Trigonal Cu4Sn from first principles

The starting structure is that of Ag4In (R-3m), with Ag replaced by Cu and In replaced by Sn.

Structure relaxed by PBEsol in the program VASP. Relaxed separately: the hybrid HSE06 (our DFT code), the machine-learned potential PET-OMat-S and r2SCAN (our DFT code).

Computing times, on virtual CPUs of a shared AMD EPYC server
Method | k-points | One run
PBEsol (VASP) | 15×15×15 | not given
TM (VASP) | 15×15×15 | not given
r2SCAN (our DFT code) | 15×15×15 | 60 s on 1 CPU
HSE06 (our DFT code) | 12×12×12 | 31 s on 16 CPUs
RPA@r2SCAN (VASP) | n/a | not given
PET-OMat-S | n/a | under 1 s on 1 CPU
One run is the wall time to compute the 5-atom cell from scratch, at fixed geometry with those k-points, plus any analysis of its bands, orbitals and charges, which differs between methods. The RPA's time for a cell covers about twenty starts of its program, on the primitive cell and several k-meshes, which count as one run.

A machine-learned potential finds that this structure, once disturbed, distorts and gains at least 244 meV per atom. HSE06 tends to make a metal's bands too wide and its moments too large, so a GGA is often nearer to measurement. The density of states is a broadened average over interpolated bands, and can be 20% or more from the value at the Fermi level itself.

The crystal is trigonal, R-3m (No. 166, hexagonal axes), with a = 2.869 Å, c = 30.168 Å. Its sites are Cu 6c (0, 0, 0.4081), 6c (0, 0, 0.1973); Sn 3a (0, 0, 0).

Formation energy (eV/atom): PBEsol gives 0.282, HSE06 gives 0.253, PET-OMat-S gives 0.274, r2SCAN gives 0.337
Volume per atom (Å³): PBEsol gives 14.33, HSE06 gives 15.15, PET-OMat-S gives 14.97, r2SCAN gives 14.56
Bulk modulus (GPa): PET-OMat-S gives 93, r2SCAN gives 107
Density of states at E_F (states/eV per atom): PBEsol gives 0.29, HSE06 gives 0.23, r2SCAN gives 0.27
Shear modulus (GPa): PET-OMat-S gives 9, r2SCAN gives 23
Debye temperature from elasticity (K): PET-OMat-S gives 141, r2SCAN gives 226
Highest phonon at Γ (cm⁻¹): PET-OMat-S gives 229, r2SCAN gives 236

It has no band gap in PBEsol. It has none in HSE06 either.

At 0 K, r2SCAN finds no imaginary vibration at the zone centre, though PET-OMat-S finds it unstable, with imaginary vibration in a supercell of 80 atoms (down to 61i cm⁻¹). In PBEsol it is unstable against its elements. The RPA's numerical error is about 5 meV per atom in a crystal with a clear gap and 15 in one without, or at times three times that, so it doesn't resolve smaller differences. In RPA@r2SCAN (VASP), at the PBEsol geometry and so with some strain energy, this crystal's formation energy from the elements is 0.255 eV/atom.